Relaxed structures: AlNbC2

Films of AlNbC2 with (11-20) faces were cut to different thicknesses. Each has the bulk's composition, and bare surfaces. Indices refer to the conventional cell of the ordered crystal (R-3m). On the cubic axes of the simpler crystal in which Al and Nb aren't told apart, (11-20) is of the type {110}. The in-plane lattice was held at the bulk's, and all atoms relaxed.

The (11-20) surface of AlNbC2 (R-3m), 4.7 Å film, relaxed in r2SCAN:
12
Lattice="5.2952 0.001 0 -1.8376 5.0794 0 0 0 16.1046" pbc="T T F"
C 0.896 1.269 6.483
C 2.561 3.811 6.483
Nb -0.919 2.54 6.58
Al 2.648 0 6.68
Nb 0 0 8.052
C 3.543 1.338 8.052
Al 1.729 2.54 8.052
C -0.085 3.742 8.052
Al 2.648 0 9.424
Nb -0.919 2.54 9.524
C 0.896 1.269 9.622
C 2.561 3.811 9.622

The (11-20) surface of AlNbC2 (R-3m), 4.7 Å film, relaxed in PBEsol:
12
Lattice="5.2687 0 0 -1.8293 5.0564 0 0 0 16.1046" pbc="T T F"
C 0.887 1.264 6.482
C 2.553 3.793 6.482
Nb -0.915 2.528 6.587
Al 2.634 0 6.673
Nb 0 0 8.052
C 3.525 1.333 8.052
Al 1.72 2.528 8.052
C -0.086 3.723 8.052
Al 2.634 0 9.432
Nb -0.915 2.528 9.517
C 0.887 1.264 9.623
C 2.553 3.793 9.623

The (11-20) surface of AlNbC2 (R-3m), 6.2 Å film, relaxed in r2SCAN:
16
Lattice="5.2952 0.001 0 -1.8376 5.0794 0 0 0 17.6568" pbc="T T F"
C 0.832 1.311 6.493
C 2.626 3.769 6.493
Nb -0.919 2.54 6.662
Al 2.648 0 6.753
Nb 0 0 7.841
Al 1.729 2.54 7.933
C 3.503 1.306 8.018
C -0.046 3.774 8.018
C 0.873 1.235 9.638
C 2.584 3.846 9.638
Al 2.648 0 9.724
Nb -0.919 2.54 9.815
Al 1.729 2.54 10.904
Nb 0 0 10.995
C 3.545 1.229 11.164
C -0.087 3.851 11.164

The (11-20) surface of AlNbC2 (R-3m), 6.2 Å film, relaxed in PBEsol:
16
Lattice="5.2687 0 0 -1.8293 5.0564 0 0 0 17.6568" pbc="T T F"
C 0.831 1.306 6.49
C 2.608 3.751 6.49
Al 2.634 0 6.737
Nb -0.915 2.528 6.673
Nb 0 0 7.872
C 3.487 1.3 8.042
Al 1.72 2.528 7.969
C -0.048 3.756 8.042
C 0.867 1.228 9.615
C 2.573 3.828 9.615
Al 2.634 0 9.687
Nb -0.915 2.528 9.785
Al 1.72 2.528 10.92
Nb 0 0 10.983
C 3.523 1.223 11.166
C -0.083 3.834 11.166

The (11-20) surface of AlNbC2 (R-3m), 7.8 Å film, relaxed in r2SCAN:
20
Lattice="5.2952 0.001 0 -1.8376 5.0794 0 0 0 19.2091" pbc="T T F"
C 0.846 1.312 6.458
C 2.611 3.769 6.458
Nb -0.919 2.54 6.616
Al 2.648 0 6.705
Nb 0 0 7.972
C 3.508 1.295 8.027
Al 1.729 2.54 8.029
C -0.051 3.785 8.027
Al 2.648 0 9.605
C 0.916 1.257 9.605
Nb -0.919 2.54 9.605
C 2.542 3.823 9.605
Nb 0 0 11.237
C 3.508 1.295 11.182
Al 1.729 2.54 11.18
C -0.051 3.785 11.182
Al 2.648 0 12.504
Nb -0.919 2.54 12.593
C 0.846 1.312 12.751
C 2.611 3.769 12.751

The (11-20) surface of AlNbC2 (R-3m), 7.8 Å film, relaxed in PBEsol:
20
Lattice="5.2687 0 0 -1.8293 5.0564 0 0 0 19.2091" pbc="T T F"
C 0.843 1.302 6.46
C 2.596 3.754 6.46
Nb -0.915 2.528 6.634
Al 2.634 0 6.695
Nb 0 0 8
C 3.487 1.288 8.039
Al 1.72 2.528 8.038
C -0.048 3.769 8.039
Al 2.634 0 9.605
C 0.904 1.248 9.605
Nb -0.915 2.528 9.605
C 2.535 3.808 9.605
Nb 0 0 11.209
C 3.487 1.288 11.17
Al 1.72 2.528 11.172
C -0.048 3.769 11.17
Al 2.634 0 12.514
Nb -0.915 2.528 12.575
C 0.843 1.302 12.749
C 2.596 3.754 12.749
